Relaxed structures: CS14

Hydrostatic pressure was applied to CS14. The atoms and the lattice relaxed at each pressure.

CS14 (R-3m), relaxed in BEEF-vdW (VASP):
{"group": "R-3m", "cell": {"a": 11.427, "c": 12.237}, "sites": [["C", "3a", 0, 0, 0], ["S", "6c", 0, 0, 0.1271], ["S", "18g", 0, 0.2925, 0.5], ["S", "18h", 0.0856, 0.5428, 0.2593]]}

CS14 (R-3m), relaxed in vdW-DF-cx (SIESTA):
{"group": "R-3m", "cell": {"a": 10.566, "c": 11.383}, "sites": [["C", "3a", 0, 0, 0], ["S", "6c", 0, 0, 0.1395], ["S", "18g", 0, 0.3162, 0.5], ["S", "18h", 0.0697, 0.5348, 0.2698]]}

CS14 (R-3m), at 1.5 GPa, relaxed in BEEF-vdW (VASP):
{"group": "R-3m", "cell": {"a": 10.814, "c": 11.511}, "sites": [["C", "3a", 0, 0, 0], ["S", "6c", 0, 0, 0.1349], ["S", "18g", 0, 0.3051, 0.5], ["S", "18h", 0.0776, 0.5388, 0.2662]]}

CS14 (R-3m), at 1.5 GPa, relaxed in vdW-DF-cx (SIESTA):
{"group": "R-3m", "cell": {"a": 10.266, "c": 11.04}, "sites": [["C", "3a", 0, 0, 0], ["S", "6c", 0, 0, 0.1437], ["S", "18g", 0, 0.3208, 0.5], ["S", "18h", 0.0689, 0.5345, 0.2746]]}

CS14 (R-3m), at 3 GPa, relaxed in HSE06+D3 (VASP):
{"group": "R-3m", "cell": {"a": 10.263, "c": 10.949}, "sites": [["C", "3a", 0, 0, 0], ["S", "6c", 0, 0, 0.1407], ["S", "18g", 0, 0.3129, 0.5], ["S", "18h", 0.0742, 0.5371, 0.2711]]}

CS14 (R-3m), at 3 GPa, relaxed in BEEF-vdW (VASP):
{"group": "R-3m", "cell": {"a": 10.451, "c": 11.224}, "sites": [["C", "3a", 0, 0, 0], ["S", "6c", 0, 0, 0.1382], ["S", "18g", 0, 0.3122, 0.5], ["S", "18h", 0.0742, 0.5371, 0.2697]]}

CS14 (R-3m), at 3 GPa, relaxed in vdW-DF-cx (SIESTA):
{"group": "R-3m", "cell": {"a": 10.053, "c": 10.857}, "sites": [["C", "3a", 0, 0, 0], ["S", "6c", 0, 0, 0.1461], ["S", "18g", 0, 0.3235, 0.5], ["S", "18h", 0.0695, 0.5347, 0.2778]]}

CS14 (R-3m), at 4.5 GPa, relaxed in HSE06+D3 (VASP):
{"group": "R-3m", "cell": {"a": 10.05, "c": 10.797}, "sites": [["C", "3a", 0, 0, 0], ["S", "6c", 0, 0, 0.1425], ["S", "18g", 0, 0.3165, 0.5], ["S", "18h", 0.0732, 0.5366, 0.2734]]}

CS14 (R-3m), at 4.5 GPa, relaxed in LDA (GPAW):
{"group": "R-3m", "cell": {"a": 9.712, "c": 10.502}, "sites": [["C", "3a", 0, 0, 0], ["S", "6c", 0, 0, 0.1478], ["S", "18g", 0, 0.326, 0.5], ["S", "18h", 0.0689, 0.5345, 0.2809]]}

CS14 (R-3m), at 4.5 GPa, relaxed in BEEF-vdW (VASP):
{"group": "R-3m", "cell": {"a": 10.201, "c": 11.038}, "sites": [["C", "3a", 0, 0, 0], ["S", "6c", 0, 0, 0.1405], ["S", "18g", 0, 0.3164, 0.5], ["S", "18h", 0.073, 0.5365, 0.2723]]}

CS14 (R-3m), at 4.5 GPa, relaxed in r2SCAN+D4 (VASP):
{"group": "R-3m", "cell": {"a": 9.997, "c": 10.842}, "sites": [["C", "3a", 0, 0, 0], ["S", "6c", 0, 0, 0.1425], ["S", "18g", 0, 0.3192, 0.5], ["S", "18h", 0.0717, 0.5358, 0.2743]]}

CS14 (R-3m), at 4.5 GPa, relaxed in vdW-DF-cx (SIESTA):
{"group": "R-3m", "cell": {"a": 9.88, "c": 10.738}, "sites": [["C", "3a", 0, 0, 0], ["S", "6c", 0, 0, 0.1476], ["S", "18g", 0, 0.3255, 0.5], ["S", "18h", 0.0704, 0.5352, 0.2801]]}

CS14 (R-3m), at 6 GPa, relaxed in HSE06+D3 (VASP):
{"group": "R-3m", "cell": {"a": 9.884, "c": 10.688}, "sites": [["C", "3a", 0, 0, 0], ["S", "6c", 0, 0, 0.1439], ["S", "18g", 0, 0.3191, 0.5], ["S", "18h", 0.0731, 0.5365, 0.2752]]}

CS14 (R-3m), at 6 GPa, relaxed in BEEF-vdW (VASP):
{"group": "R-3m", "cell": {"a": 10.014, "c": 10.902}, "sites": [["C", "3a", 0, 0, 0], ["S", "6c", 0, 0, 0.1422], ["S", "18g", 0, 0.3192, 0.5], ["S", "18h", 0.0729, 0.5365, 0.2744]]}

CS14 (R-3m), at 6 GPa, relaxed in vdW-DF-cx (SIESTA):
{"group": "R-3m", "cell": {"a": 9.735, "c": 10.647}, "sites": [["C", "3a", 0, 0, 0], ["S", "6c", 0, 0, 0.1488], ["S", "18g", 0, 0.327, 0.5], ["S", "18h", 0.0716, 0.5358, 0.2821]]}
